Sn3Si6C (Imm2)

The starting structure is that of Si (Fd-3m), with 3/10 of the Si replaced by Sn and 1/10 of the Si replaced by C in one ordered arrangement.

Our DFT code relaxed the cell in r2SCAN, with our DFT code's soft PAW datasets, plane waves to 500 eV, Gaussian smearing of 0.1 eV. A copy was also relaxed with PBEsol (our DFT code).

Computing times, on virtual CPUs of a shared AMD EPYC server
Method | k-points | One run
r2SCAN (our DFT code) | 7×7×7 | 1.9 min on 1 CPU
r2SCAN (VASP) | 7×7×7 | not given
PBEsol (our DFT code) | 7×7×7 | 79 s on 1 CPU
MGGAC (VASP) | 7×7×7 | not given
r2SCAN+D3(BJ) (our DFT code) | 7×7×7 | 70 s on 1 CPU
HSE06 (our DFT code) | 7×7×7 | 2.1 min on 8 CPUs
One run is the wall time to compute the 10-atom cell from scratch, at fixed geometry with those k-points, plus any analysis of its bands, orbitals and charges, which differs between methods.

The formation energy's elemental references include diamond-cubic C. The hardness isn't simulated, but is estimated as 0.151 times the shear modulus, by Teter's empirical rule. In tests on known covalent crystals, that was typically within 20% of the measured hardness, and at times 50% off. It leaves out the hardening of real samples by alloying, dopants and other defects.

The crystal is orthorhombic (Imm2). Its primitive cell in POSCAR format:
Sn3Si6C
1.0
0 -3.913 0
-3.9235 0 0
1.9617 -1.9565 -14.1874
C Si Sn
1 6 3
Direct
0.105 0.895 0.79
0.8437 0.6563 0.3126
0.2501 0.2499 0.4998
0.2968 0.7032 0.4064
0.6351 0.8649 0.7298
0.4588 0.0412 0.0824
0.5041 0.4959 0.9918
0.9007 0.0993 0.1986
0.6931 0.3069 0.6139
0.0627 0.4373 0.8747

At 0 K, PBEsol finds no imaginary vibration at the zone centre. In r2SCAN it is unstable against its elements.

Property | Method and value
Formation energy (eV/atom) | r2SCAN gives 0.369, PBEsol gives 0.351
Volume per atom (Å³) | r2SCAN gives 21.78, PBEsol gives 21.53
Bulk modulus (GPa) | PBEsol gives 80
Vickers hardness estimate (GPa) | PBEsol gives 6.5

It has no band gap in r2SCAN, and the states at the Fermi level are mainly Si p and Sn p. It has none in HSE06 either.